Relaxed structures: WMoSe2Te2

In WMoSe2Te2, one W atom in 6 was replaced by V, Nb or Sb. All runs used one cell of 36 atoms, in which the atoms and the lattice relaxed.

WMoSe2Te2 (P-3m1), relaxed in r2SCAN+rVV10:
{"group": "P-3m1", "cell": {"a": 3.412, "c": 27.419}, "sites": [["Mo", "2d", "1/3", "2/3", 0.6319], ["Se", "2d", "1/3", "2/3", 0.8225], ["Se", "2d", "1/3", "2/3", 0.9412], ["Te", "2d", "1/3", "2/3", 0.3009], ["Te", "2d", "1/3", "2/3", 0.4354], ["W", "2d", "1/3", "2/3", 0.1181]]}

V substituting for W in WMoSe2Te2 (P-3m1), 1 in 6, spin-polarized, relaxed in r2SCAN+rVV10:
{"group": "P31m", "cell": {"a": 5.921, "c": 27.219}, "sites": [["Mo", "1a", 0, 0, 0.3682], ["Mo", "2b", "1/3", "2/3", 0.3682], ["Mo", "3c", 0, 0.3337, 0.6334], ["Se", "1a", 0, 0, 0.0573], ["Se", "1a", 0, 0, 0.1766], ["Se", "2b", "1/3", "2/3", 0.0572], ["Se", "2b", "1/3", "2/3", 0.1766], ["Se", "3c", 0, 0.3288, 0.8231], ["Se", "3c", 0, 0.3289, 0.9399], ["Te", "1a", 0, 0, 0.5658], ["Te", "1a", 0, 0, 0.701], ["Te", "2b", "1/3", "2/3", 0.5657], ["Te", "2b", "1/3", "2/3", 0.7012], ["Te", "3c", 0, 0.3333, 0.4359], ["Te", "3c", 0, 0.3333, 0.3005], ["V", "1a", 0, 0, 0.8814], ["W", "2b", "1/3", "2/3", 0.8814], ["W", "3c", 0, 0.3334, 0.1169]]}

V substituting for W in WMoSe2Te2 (P-3m1), 1 in 6, spin-polarized, relaxed in rVV10:
{"group": "P31m", "cell": {"a": 6.018, "c": 27.309}, "sites": [["Mo", "1a", 0, 0, 0.3679], ["Mo", "2b", "1/3", "2/3", 0.3679], ["Mo", "3c", 0, 0.3338, 0.6335], ["Se", "1a", 0, 0, 0.0564], ["Se", "1a", 0, 0, 0.1775], ["Se", "2b", "1/3", "2/3", 0.0563], ["Se", "2b", "1/3", "2/3", 0.1775], ["Se", "3c", 0, 0.3284, 0.8225], ["Se", "3c", 0, 0.3285, 0.9409], ["Te", "1a", 0, 0, 0.565], ["Te", "1a", 0, 0, 0.7019], ["Te", "2b", "1/3", "2/3", 0.5649], ["Te", "2b", "1/3", "2/3", 0.7022], ["Te", "3c", 0, 0.3333, 0.4365], ["Te", "3c", 0, 0.3333, 0.2993], ["V", "1a", 0, 0, 0.8816], ["W", "2b", "1/3", "2/3", 0.8816], ["W", "3c", 0, 0.3335, 0.1169]]}

Nb substituting for W in WMoSe2Te2 (P-3m1), 1 in 6, spin-polarized, relaxed in r2SCAN+rVV10:
{"group": "P31m", "cell": {"a": 5.94, "c": 27.236}, "sites": [["Mo", "1a", 0, 0, 0.3682], ["Mo", "2b", "1/3", "2/3", 0.3682], ["Mo", "3c", 0, 0.3331, 0.6327], ["Nb", "1a", 0, 0, 0.8814], ["Se", "1a", 0, 0, 0.0581], ["Se", "1a", 0, 0, 0.1772], ["Se", "2b", "1/3", "2/3", 0.0581], ["Se", "2b", "1/3", "2/3", 0.1772], ["Se", "3c", 0, 0.3405, 0.8216], ["Se", "3c", 0, 0.3407, 0.9412], ["Te", "1a", 0, 0, 0.5652], ["Te", "1a", 0, 0, 0.7003], ["Te", "2b", "1/3", "2/3", 0.5653], ["Te", "2b", "1/3", "2/3", 0.7001], ["Te", "3c", 0, 0.3333, 0.3008], ["Te", "3c", 0, 0.3333, 0.4357], ["W", "2b", "1/3", "2/3", 0.8813], ["W", "3c", 0, 0.3333, 0.1177]]}

Nb substituting for W in WMoSe2Te2 (P-3m1), 1 in 6, spin-polarized, relaxed in rVV10:
{"group": "P31m", "cell": {"a": 6.035, "c": 27.347}, "sites": [["Mo", "1a", 0, 0, 0.3679], ["Mo", "2b", "1/3", "2/3", 0.3679], ["Mo", "3c", 0, 0.3331, 0.6328], ["Nb", "1a", 0, 0, 0.8816], ["Se", "1a", 0, 0, 0.0573], ["Se", "1a", 0, 0, 0.1781], ["Se", "2b", "1/3", "2/3", 0.0574], ["Se", "2b", "1/3", "2/3", 0.1781], ["Se", "3c", 0, 0.34, 0.821], ["Se", "3c", 0, 0.3403, 0.9423], ["Te", "1a", 0, 0, 0.5643], ["Te", "1a", 0, 0, 0.7011], ["Te", "2b", "1/3", "2/3", 0.5644], ["Te", "2b", "1/3", "2/3", 0.701], ["Te", "3c", 0, 0.3333, 0.2996], ["Te", "3c", 0, 0.3333, 0.4363], ["W", "2b", "1/3", "2/3", 0.8815], ["W", "3c", 0, 0.3333, 0.1177]]}

Sb substituting for W in WMoSe2Te2 (P-3m1), 1 in 6, relaxed in r2SCAN+rVV10:
{"group": "P31m", "cell": {"a": 6.024, "c": 27.119}, "sites": [["Mo", "1a", 0, 0, 0.3684], ["Mo", "2b", "1/3", "2/3", 0.3684], ["Mo", "3c", 0, 0.3325, 0.6322], ["Sb", "1a", 0, 0, 0.8817], ["Se", "1a", 0, 0, 0.0589], ["Se", "1a", 0, 0, 0.1775], ["Se", "2b", "1/3", "2/3", 0.0592], ["Se", "2b", "1/3", "2/3", 0.1776], ["Se", "3c", 0, 0.3664, 0.8198], ["Se", "3c", 0, 0.3676, 0.9422], ["Te", "1a", 0, 0, 0.565], ["Te", "1a", 0, 0, 0.6997], ["Te", "2b", "1/3", "2/3", 0.5652], ["Te", "2b", "1/3", "2/3", 0.699], ["Te", "3c", 0, 0.3333, 0.3014], ["Te", "3c", 0, 0.3334, 0.4355], ["W", "2b", "1/3", "2/3", 0.8808], ["W", "3c", 0, 0.3332, 0.1183]]}

Sb substituting for W in WMoSe2Te2 (P-3m1), 1 in 6, relaxed in rVV10:
{"group": "P31m", "cell": {"a": 6.129, "c": 27.189}, "sites": [["Mo", "1a", 0, 0, 0.3681], ["Mo", "2b", "1/3", "2/3", 0.3681], ["Mo", "3c", 0, 0.3326, 0.6321], ["Sb", "1a", 0, 0, 0.8825], ["Se", "1a", 0, 0, 0.0579], ["Se", "1a", 0, 0, 0.1784], ["Se", "2b", "1/3", "2/3", 0.0584], ["Se", "2b", "1/3", "2/3", 0.1784], ["Se", "3c", 0, 0.3691, 0.8191], ["Se", "3c", 0, 0.371, 0.9438], ["Te", "1a", 0, 0, 0.5641], ["Te", "1a", 0, 0, 0.7005], ["Te", "2b", "1/3", "2/3", 0.5642], ["Te", "2b", "1/3", "2/3", 0.6998], ["Te", "3c", 0, 0.3333, 0.3002], ["Te", "3c", 0, 0.3334, 0.436], ["W", "2b", "1/3", "2/3", 0.8811], ["W", "3c", 0, 0.3331, 0.1183]]}
